Relaxed structures: NaH

Biaxial strain was applied to NaH in the (001) plane. Positive strain is tensile. The atoms and the rest of the lattice relaxed, so that the only stress is the imposed one.

NaH (Fm-3m), -1% biaxial strain in the (001) plane, relaxed in PBE (Quantum ESPRESSO):
{"group": "I4/mmm", "cell": {"a": 3.387, "c": 4.867}, "sites": [["H", "2b", 0, 0, 0.5], ["Na", "2a", 0, 0, 0]]}

NaH (Fm-3m), +1% biaxial strain in the (001) plane, relaxed in PBE (Quantum ESPRESSO):
{"group": "I4/mmm", "cell": {"a": 3.455, "c": 4.81}, "sites": [["H", "2b", 0, 0, 0.5], ["Na", "2a", 0, 0, 0]]}

NaH (Fm-3m), +2% biaxial strain in the (001) plane, relaxed in PBE (Quantum ESPRESSO):
{"group": "I4/mmm", "cell": {"a": 3.489, "c": 4.782}, "sites": [["H", "2b", 0, 0, 0.5], ["Na", "2a", 0, 0, 0]]}

NaH (Fm-3m), +2% biaxial strain in the (001) plane, other dimensions held, relaxed in PBE (Quantum ESPRESSO):
{"group": "I4/mmm", "cell": {"a": 3.489, "c": 4.838}, "sites": [["H", "2b", 0, 0, 0.5], ["Na", "2a", 0, 0, 0]]}
